Computed properties of Mg2Pb2SnSe5 (I4/mmm)

The starting structure is that of Pb4SnS5 (I4/mmm), with S replaced by Se and half of the Pb replaced by Mg in one ordered arrangement.

The geometry is from r2SCAN (VASP, 450 eV cutoff) under symmetry constraints. Single-point runs followed with the hybrid HSE06 (VASP). Values from PBEsol (VASP) follow a separate relaxation.

Computing times, on virtual CPUs of a shared AMD EPYC server
Method | k-points | One run
r2SCAN (VASP) | 6×6×6 | 3.7 min on 2 CPUs
PBEsol (VASP) | 6×6×6 | 3.1 min on 1 CPU
MGGAC (VASP) | 6×6×6 | 7.5 min on 1 CPU
HSE06 (VASP) | 4×4×4 | 11 min on 16 CPUs
One run is the wall time to compute the 10-atom cell from scratch, at fixed geometry with those k-points, plus any analysis of its bands, orbitals and charges, which differs between methods.

A machine-learned potential finds that this structure, once disturbed, distorts and gains at least 5 meV per atom. Spin-orbit coupling is left out of the properties listed below, though the crystal holds Pb.

data_Mg2Pb2SnSe5
_symmetry_space_group_name_H-M 'I4/mmm'
_symmetry_Int_Tables_number 139
_cell_length_a 4.208
_cell_length_b 4.208
_cell_length_c 29.325
_cell_angle_alpha 90
_cell_angle_beta 90
_cell_angle_gamma 90
loop_
_atom_site_label
_atom_site_fract_x
_atom_site_fract_y
_atom_site_fract_z
Mg1 0 0 0.4041
Se1 0 0 0.5
Se2 0 0 0.3139
Se3 0 0 0.0974
Sn1 0 0 0
Pb1 0 0 0.1965

Mg has 6 Se at 2.64 to 2.98 Å; Sn has 6 Se at 2.86 to 2.98 Å; Pb has 6 Se at 2.90 to 3.44 Å.

Property | r2SCAN | HSE06 | PBEsol
Band gap (eV) | 0.44 | 0.62 | 0.11
Formation energy (eV/atom) | −0.859 | n/a | −0.743
Volume per atom (Å³) | 25.97 | n/a | 25.18
Harmonic-mean electron mass (m_e) | 0.128 | n/a | n/a
Harmonic-mean hole mass (m_e) | 0.12 | n/a | n/a

In r2SCAN the gap is direct; the valence edge is mainly Se p and Sn s; the conduction edge is mainly Sn p and Pb p. mBJ in the program VASP has no result, as it failed a test of convergence.

At 0 K, the machine-learned potential PET-OMAD-S finds no imaginary vibration in a supercell of 40 atoms.